Relaxed structures: MnS

In MnS, one Mn atom in 14 was replaced by Fe or Cu. All runs used one cell of 28 atoms, in which the atoms and the lattice relaxed.

MnS (R-3m), spin-polarized, relaxed in PBEsol (Quantum ESPRESSO):
{"group": "R-3m", "cell": {"a": 3.572, "c": 8.645}, "sites": [["Mn", "3a", 0, 0, 0], ["S", "3b", 0, 0, 0.5]]}

MnS (R-3m), spin-polarized, relaxed in r2SCAN+rVV10 (VASP):
{"group": "R-3m", "cell": {"a": 3.645, "c": 8.875}, "sites": [["Mn", "3a", 0, 0, 0], ["S", "3b", 0, 0, 0.5]]}

Cu substituting for Mn in MnS (R-3m), 1 in 14, spin-polarized, relaxed in r2SCAN+rVV10 (VASP):
{"group": "R-3", "cell": {"a": 9.597, "c": 17.675}, "sites": [["Cu", "3a", 0, 0, 0], ["Mn", "3b", 0, 0, 0.5], ["Mn", "18f", 0.0436, 0.8053, 0.1685], ["Mn", "18f", 0.0505, 0.809, 0.6662], ["S", "6c", 0, 0, 0.251], ["S", "18f", 0.0462, 0.8128, 0.9167], ["S", "18f", 0.0487, 0.8094, 0.4169]]}
